Relaxed structures: Bi3SbTe6

A uniaxial stress strained a sheet of Bi3SbTe6 along a shortest lattice vector. Positive strain is tensile. The atoms and the rest of the lattice relaxed, so that the only stress is the imposed one.

A sheet of Bi3SbTe6, relaxed in r2SCAN (our DFT code):
10
Lattice="0 -7.5889 0 4.3744 0 0 0 0 20.5901" pbc="T T F"
Te 2.187 -1.199 6.539
Te 0 -5.124 6.557
Sb 2.187 -6.351 8.19
Bi 0 -2.518 8.27
Te 0 -7.571 10.234
Te 2.187 -3.808 10.264
Bi 2.187 -1.268 12.272
Bi 0 -5.05 12.373
Te 0 -2.514 14.034
Te 2.187 -6.336 14.057

A sheet of Bi3SbTe6, +0.5% uniaxial strain along a shortest lattice vector, relaxed in r2SCAN (our DFT code):
10
Lattice="0 -7.5821 0 4.3902 0 0 0 0 20.5901" pbc="T T F"
Te 2.195 -1.206 6.544
Te 0 -5.128 6.562
Sb 2.195 -6.35 8.193
Bi 0 -2.522 8.272
Te 0 -7.564 10.234
Te 2.195 -3.805 10.264
Bi 2.195 -1.261 12.27
Bi 0 -5.04 12.371
Te 0 -2.504 14.028
Te 2.195 -6.322 14.051

A sheet of Bi3SbTe6, +0.5% uniaxial strain along a shortest lattice vector, relaxed in PBEsol (GPAW):
10
Lattice="0 -7.4641 0 4.3301 0 0 0 0 20.5901" pbc="T T F"
Te 0 -5.061 6.595
Te 2.165 -1.18 6.56
Sb 2.165 -6.243 8.261
Bi 0 -2.489 8.268
Te 0 -7.438 10.233
Te 2.165 -3.758 10.258
Bi 0 -4.964 12.321
Bi 2.165 -1.236 12.254
Te 2.165 -6.225 14.029
Te 0 -2.459 14.011

A sheet of Bi3SbTe6, +1% uniaxial strain along a shortest lattice vector, relaxed in r2SCAN (our DFT code):
10
Lattice="0 -7.5726 0 4.412 0 0 0 0 20.5901" pbc="T T F"
Te 0 -5.132 6.569
Te 2.206 -1.216 6.551
Sb 2.206 -6.35 8.197
Bi 0 -2.526 8.275
Te 0 -7.555 10.234
Te 2.206 -3.8 10.264
Bi 2.206 -1.253 12.267
Bi 0 -5.027 12.367
Te 2.206 -6.302 14.044
Te 0 -2.489 14.021

A sheet of Bi3SbTe6, +1% uniaxial strain along a shortest lattice vector, relaxed in PBEsol (GPAW):
10
Lattice="0 -7.4538 0 4.3517 0 0 0 0 20.5901" pbc="T T F"
Te 0 -5.066 6.601
Te 2.176 -1.19 6.567
Sb 2.176 -6.241 8.264
Bi 0 -2.493 8.271
Te 0 -7.428 10.233
Te 2.176 -3.753 10.258
Bi 0 -4.95 12.318
Bi 2.176 -1.227 12.251
Te 2.176 -6.204 14.022
Te 0 -2.444 14.004

A sheet of Bi3SbTe6, +2% uniaxial strain along a shortest lattice vector, relaxed in PBEsol (GPAW):
10
Lattice="0 -7.4332 0 4.3947 0 0 0 0 20.5901" pbc="T T F"
Te 0 -5.075 6.615
Te 2.197 -1.211 6.581
Sb 2.197 -6.238 8.271
Bi 0 -2.501 8.278
Te 0 -7.408 10.233
Te 2.197 -3.742 10.258
Bi 2.197 -1.21 12.244
Bi 0 -4.923 12.311
Te 2.197 -6.162 14.008
Te 0 -2.413 13.99

A sheet of Bi3SbTe6, +2% uniaxial strain along a shortest lattice vector, other dimensions held, relaxed in r2SCAN (our DFT code):
10
Lattice="0 -7.5969 0 4.4557 0 0 0 0 20.5901" pbc="T T F"
Te 0 -5.163 6.595
Te 2.228 -1.229 6.575
Sb 2.228 -6.379 8.209
Bi 0 -2.541 8.285
Te 0 -7.582 10.236
Te 2.228 -3.808 10.264
Bi 2.228 -1.25 12.257
Bi 0 -5.036 12.354
Te 2.228 -6.308 14.018
Te 0 -2.487 13.997

A sheet of Bi3SbTe6, +2% uniaxial strain along a shortest lattice vector, other dimensions held, relaxed in PBEsol (GPAW):
10
Lattice="0 -7.4738 0 4.3947 0 0 0 0 20.5901" pbc="T T F"
Te 0 -5.093 6.627
Te 2.197 -1.205 6.591
Sb 2.197 -6.266 8.277
Bi 0 -2.507 8.282
Te 0 -7.45 10.234
Te 2.197 -3.761 10.258
Bi 2.197 -1.223 12.24
Bi 0 -4.956 12.305
Te 2.197 -6.206 13.997
Te 0 -2.438 13.979
